Relaxed structures: Ge7Si

One point defect at a time was put into Ge7Si: Ge vacancy (site 2 of 7); Ge vacancy (site 3 of 7); Ge vacancy (site 4 of 7). The perfect cell has 32 atoms. Its lattice was held, and the atoms relaxed.

Ge7Si (R3m), relaxed in r2SCAN (VASP):
{"group": "R3m", "cell": {"a": 3.989, "c": 39.051}, "sites": [["Ge", "3a", 0, 0, 0.1881], ["Ge", "3a", 0, 0, 0.2511], ["Ge", "3a", 0, 0, 0.4375], ["Ge", "3a", 0, 0, 0.5003], ["Ge", "3a", 0, 0, 0.6868], ["Ge", "3a", 0, 0, 0.7497], ["Ge", "3a", 0, 0, 0.9989], ["Si", "3a", 0, 0, 0.9375]]}

Ge7Si (R3m), relaxed in PBEsol (GPAW):
{"group": "R3m", "cell": {"a": 3.999, "c": 39.126}, "sites": [["Ge", "3a", 0, 0, 0.1881], ["Ge", "3a", 0, 0, 0.2512], ["Ge", "3a", 0, 0, 0.4375], ["Ge", "3a", 0, 0, 0.5003], ["Ge", "3a", 0, 0, 0.6868], ["Ge", "3a", 0, 0, 0.7497], ["Ge", "3a", 0, 0, 0.999], ["Si", "3a", 0, 0, 0.9375]]}

Ge7Si (R3m), relaxed in LAK (VASP):
{"group": "R3m", "cell": {"a": 4.063, "c": 39.801}, "sites": [["Ge", "3a", 0, 0, 0.1882], ["Ge", "3a", 0, 0, 0.2513], ["Ge", "3a", 0, 0, 0.4374], ["Ge", "3a", 0, 0, 0.5004], ["Ge", "3a", 0, 0, 0.6867], ["Ge", "3a", 0, 0, 0.7496], ["Ge", "3a", 0, 0, 0.9988], ["Si", "3a", 0, 0, 0.9376]]}

A neutral Ge vacancy (site 2 of 7) in Ge7Si (R3m), 32-atom cell, relaxed in r2SCAN (VASP):
{"group": "R3m", "cell": {"a": 7.979, "c": 39.051}, "sites": [["Ge", "3a", 0, 0, 0.1867], ["Ge", "3a", 0, 0, 0.2517], ["Ge", "3a", 0, 0, 0.4374], ["Ge", "3a", 0, 0, 0.5004], ["Ge", "3a", 0, 0, 0.7399], ["Ge", "3a", 0, 0, 0.9997], ["Ge", "9b", 0, 0.5, 0.2516], ["Ge", "9b", 0.0005, 0.5002, 0.6878], ["Ge", "9b", 0.002, 0.501, 0.7504], ["Ge", "9b", 0.0038, 0.5019, 0.4993], ["Ge", "9b", 0.0104, 0.5052, 0.4355], ["Ge", "9b", 0.1667, 0.3335, 0.5215], ["Ge", "9b", 0.1712, 0.3423, 0.3347], ["Si", "3a", 0, 0, 0.9381], ["Si", "9b", 0.1679, 0.3358, 0.2723]]}

A neutral Ge vacancy (site 2 of 7) in Ge7Si (R3m), 32-atom cell, relaxed in PBEsol (GPAW):
{"group": "R3m", "cell": {"a": 7.998, "c": 39.126}, "sites": [["Ge", "3a", 0, 0, 0.0005], ["Ge", "3a", 0, 0, 0.1882], ["Ge", "3a", 0, 0, 0.2538], ["Ge", "3a", 0, 0, 0.4368], ["Ge", "3a", 0, 0, 0.4998], ["Ge", "3a", 0, 0, 0.7371], ["Ge", "9b", 0.0001, 0.5001, 0.1884], ["Ge", "9b", 0.0005, 0.5003, 0.252], ["Ge", "9b", 0.0028, 0.5014, 0.749], ["Ge", "9b", 0.0032, 0.5016, 0.4991], ["Ge", "9b", 0.0117, 0.5059, 0.435], ["Ge", "9b", 0.1695, 0.339, 0.0194], ["Ge", "9b", 0.1848, 0.3696, 0.3364], ["Si", "3a", 0, 0, 0.9386], ["Si", "9b", 0.1691, 0.3382, 0.2736]]}

A neutral Ge vacancy (site 3 of 7) in Ge7Si (R3m), 32-atom cell, relaxed in r2SCAN (VASP):
{"group": "R3m", "cell": {"a": 7.979, "c": 39.051}, "sites": [["Ge", "3a", 0, 0, 0.1877], ["Ge", "3a", 0, 0, 0.2527], ["Ge", "3a", 0, 0, 0.4368], ["Ge", "3a", 0, 0, 0.4998], ["Ge", "3a", 0, 0, 0.6969], ["Ge", "3a", 0, 0, 0.999], ["Ge", "9b", 0, 0.5, 0.2512], ["Ge", "9b", 0.0023, 0.5012, 0.4987], ["Ge", "9b", 0.0083, 0.5041, 0.435], ["Ge", "9b", 0.1668, 0.3335, 0.5211], ["Ge", "9b", 0.1671, 0.3342, 0.0819], ["Ge", "9b", 0.1679, 0.3358, 0.0193], ["Ge", "9b", 0.1722, 0.3444, 0.3342], ["Si", "3a", 0, 0, 0.9375], ["Si", "9b", 0.1686, 0.3371, 0.2718]]}

A neutral Ge vacancy (site 3 of 7) in Ge7Si (R3m), 32-atom cell, relaxed in PBEsol (GPAW):
{"group": "R3m", "cell": {"a": 7.998, "c": 39.126}, "sites": [["Ge", "3a", 0, 0, 0.186], ["Ge", "3a", 0, 0, 0.2516], ["Ge", "3a", 0, 0, 0.4359], ["Ge", "3a", 0, 0, 0.4992], ["Ge", "3a", 0, 0, 0.699], ["Ge", "3a", 0, 0, 0.9996], ["Ge", "9b", 0.0048, 0.5024, 0.4974], ["Ge", "9b", 0.0059, 0.5029, 0.7504], ["Ge", "9b", 0.0375, 0.5187, 0.4331], ["Ge", "9b", 0.1668, 0.3336, 0.5844], ["Ge", "9b", 0.167, 0.334, 0.5209], ["Ge", "9b", 0.168, 0.3359, 0.0208], ["Ge", "9b", 0.1721, 0.3442, 0.3347], ["Si", "3a", 0, 0, 0.938], ["Si", "9b", 0.1684, 0.3369, 0.272]]}

A neutral Ge vacancy (site 4 of 7) in Ge7Si (R3m), 32-atom cell, relaxed in r2SCAN (VASP):
{"group": "R3m", "cell": {"a": 7.979, "c": 39.051}, "sites": [["Ge", "3a", 0, 0, 0.1874], ["Ge", "3a", 0, 0, 0.2504], ["Ge", "3a", 0, 0, 0.4993], ["Ge", "3a", 0, 0, 0.6879], ["Ge", "3a", 0, 0, 0.751], ["Ge", "3a", 0, 0, 0.991], ["Ge", "9b", 0.0002, 0.5001, 0.4993], ["Ge", "9b", 0.0002, 0.5001, 0.9383], ["Ge", "9b", 0.0021, 0.5011, 0.0009], ["Ge", "9b", 0.0037, 0.5018, 0.7503], ["Ge", "9b", 0.0098, 0.5049, 0.6862], ["Ge", "9b", 0.1678, 0.3356, 0.5217], ["Ge", "9b", 0.172, 0.344, 0.5854], ["Si", "3a", 0, 0, 0.4362], ["Si", "9b", 0.0002, 0.5001, 0.4375]]}

A neutral Ge vacancy (site 4 of 7) in Ge7Si (R3m), 32-atom cell, relaxed in PBEsol (GPAW):
{"group": "R3m", "cell": {"a": 7.998, "c": 39.126}, "sites": [["Ge", "3a", 0, 0, 0.001], ["Ge", "3a", 0, 0, 0.1874], ["Ge", "3a", 0, 0, 0.2506], ["Ge", "3a", 0, 0, 0.4889], ["Ge", "3a", 0, 0, 0.688], ["Ge", "3a", 0, 0, 0.7513], ["Ge", "9b", 0.0006, 0.5003, 0.9995], ["Ge", "9b", 0.0024, 0.5012, 0.4995], ["Ge", "9b", 0.0032, 0.5016, 0.2501], ["Ge", "9b", 0.0099, 0.505, 0.1858], ["Ge", "9b", 0.169, 0.3379, 0.023], ["Ge", "9b", 0.1698, 0.3396, 0.7699], ["Ge", "9b", 0.186, 0.372, 0.0873], ["Si", "3a", 0, 0, 0.9372], ["Si", "9b", 0.0005, 0.5002, 0.9376]]}

A neutral Ge vacancy (site 4 of 7) in Ge7Si (R3m), 32-atom cell, relaxed in LAK (VASP):
{"group": "R3m", "cell": {"a": 8.126, "c": 39.801}, "sites": [["Ge", "3a", 0, 0, 0.1869], ["Ge", "3a", 0, 0, 0.2498], ["Ge", "3a", 0, 0, 0.498], ["Ge", "3a", 0, 0, 0.6883], ["Ge", "3a", 0, 0, 0.7515], ["Ge", "3a", 0, 0, 0.9918], ["Ge", "9b", 0.0002, 0.5001, 0.4991], ["Ge", "9b", 0.0027, 0.5014, 0.0017], ["Ge", "9b", 0.0029, 0.5015, 0.7506], ["Ge", "9b", 0.0032, 0.5016, 0.939], ["Ge", "9b", 0.0054, 0.5027, 0.2508], ["Ge", "9b", 0.0111, 0.5055, 0.6869], ["Ge", "9b", 0.1668, 0.3337, 0.5209], ["Si", "3a", 0, 0, 0.436], ["Si", "9b", 0.1667, 0.3335, 0.771]]}
